Relaxed structures: MgZn2O3

In MgZn2O3, one Zn atom in 8 (site 2 of 2) was replaced by Al, Ni or Ga. All runs used one cell of 24 atoms, in which the atoms and the lattice relaxed.

Al substituting for Zn (site 2 of 2) in MgZn2O3 (Cmc21), 1 in 8, relaxed in PBE:
24
Lattice="-3.2929 0.0099 5.261 -3.294 -0.0074 -5.2617 -1.6435 -8.5005 -0.0142" pbc="T T T"
O -4.94 -4.751 -3.451
O -3.297 -1.903 -3.26
Mg -4.938 -6.634 -2.683
Zn -3.281 -3.785 -2.653
Zn -4.942 -0.948 -2.622
O -4.941 -6.593 -0.695
O -1.642 -6.435 -0.599
O -6.737 -3.838 -0.574
O -3.137 -3.838 -0.573
O -4.946 -0.973 -0.605
O -1.635 -0.932 -0.612
Zn -6.56 -7.564 -0.002
Zn -3.315 -7.545 0.005
Zn -4.939 -4.738 0.005
Al -1.644 -4.723 -0.012
Mg -6.598 -1.875 0.002
Mg -3.278 -1.87 -0.011
O -6.576 -7.53 2
O -3.302 -7.531 2.009
O -4.94 -4.744 1.999
O -3.29 -1.895 1.988
Mg -4.939 -6.624 2.63
Zn -3.305 -3.773 2.606
Zn -4.937 -0.938 2.633

Ni substituting for Zn (site 2 of 2) in MgZn2O3 (Cmc21), 1 in 8, spin-polarized, relaxed in PBE:
24
Lattice="-3.2962 0.0278 5.2112 -3.3026 0.0231 -5.2153 -1.5839 -8.5232 -0.0048" pbc="T T T"
O -4.942 -4.711 -3.289
O -3.292 -1.865 -3.242
Mg -4.865 -6.605 -2.661
Zn -3.302 -3.765 -2.635
Zn -4.931 -0.903 -2.604
O -4.848 -6.601 -0.654
O -6.601 -3.772 -0.607
O -3.334 -3.715 -0.617
O -4.94 -0.926 -0.601
O -1.635 -0.944 -0.597
Ni -1.706 -4.719 -0.076
Zn -3.207 -7.56 -0.009
Zn -6.492 -7.549 0.001
Zn -4.957 -4.717 0.004
Mg -6.598 -1.854 -0.026
Mg -3.295 -1.841 0.002
O -6.508 -7.524 2.007
O -3.223 -7.548 1.995
O -4.941 -4.722 2.015
O -3.289 -1.869 1.999
Mg -4.858 -6.618 2.609
Zn -3.271 -3.778 2.591
Zn -4.938 -0.905 2.61
O -4.818 -6.606 4.612

Ga substituting for Zn (site 2 of 2) in MgZn2O3 (Cmc21), 1 in 8, relaxed in PBE:
24
Lattice="-3.3052 0.0036 5.2822 -3.3054 -0.0018 -5.2823 -1.6502 -8.5315 -0.0044" pbc="T T T"
O -4.958 -4.763 -3.367
O -3.307 -1.893 -3.28
Mg -4.956 -6.669 -2.66
Zn -3.287 -3.781 -2.665
Zn -4.96 -0.948 -2.633
O -4.958 -6.634 -0.666
O -6.684 -3.812 -0.6
O -3.227 -3.814 -0.6
O -4.962 -0.968 -0.616
O -1.646 -0.949 -0.617
Zn -6.586 -7.599 0.013
Zn -3.326 -7.591 0.016
Zn -4.956 -4.763 0.013
Ga -1.65 -4.741 -0.008
Mg -6.615 -1.864 0.002
Mg -3.299 -1.863 -0.008
O -6.606 -7.564 2.018
O -3.308 -7.566 2.023
O -4.957 -4.76 2.017
O -3.304 -1.891 1.993
Mg -4.957 -6.655 2.624
Zn -3.322 -3.776 2.616
Zn -4.956 -0.942 2.648
O -4.955 -6.545 4.659
